Relaxed structures: MoN

A uniaxial stress strained MoN along [0001]. Positive strain is tensile. The atoms and the rest of the lattice relaxed, so that the only stress is the imposed one.

MoN (P63mc), +0.75% uniaxial strain along [0001], relaxed in PBE (VASP):
{"group": "P6_3mc", "cell": {"a": 5.732, "c": 5.715}, "sites": [["Mo", "2a", 0, 0, 0.484], ["Mo", "6c", 0.0222, 0.5111, 0.9931], ["N", "2b", "1/3", "2/3", 0.7222], ["N", "6c", 0.1666, 0.3332, 0.2472]]}

MoN (P63mc), +1.5% uniaxial strain along [0001], relaxed in PBE (VASP):
{"group": "P6_3mc", "cell": {"a": 5.72, "c": 5.757}, "sites": [["Mo", "2a", 0, 0, 0.483], ["Mo", "6c", 0.0212, 0.5106, 0.9934], ["N", "2b", "1/3", "2/3", 0.723], ["N", "6c", 0.1666, 0.3333, 0.2469]]}

MoN (P63mc), +2.25% uniaxial strain along [0001], relaxed in PBE (VASP):
{"group": "P6_3mc", "cell": {"a": 5.708, "c": 5.8}, "sites": [["Mo", "2a", 0, 0, 0.4818], ["Mo", "6c", 0.0203, 0.5101, 0.9938], ["N", "2b", "1/3", "2/3", 0.7237], ["N", "6c", 0.1667, 0.3334, 0.2468]]}

MoN (P63mc), +2.25% uniaxial strain along [0001], other dimensions held, relaxed in PBE (VASP):
{"group": "P6_3mc", "cell": {"a": 5.745, "c": 5.8}, "sites": [["Mo", "2a", 0, 0, 0.481], ["Mo", "6c", 0.0222, 0.5111, 0.9941], ["N", "2b", "1/3", "2/3", 0.7232], ["N", "6c", 0.1666, 0.3333, 0.2469]]}
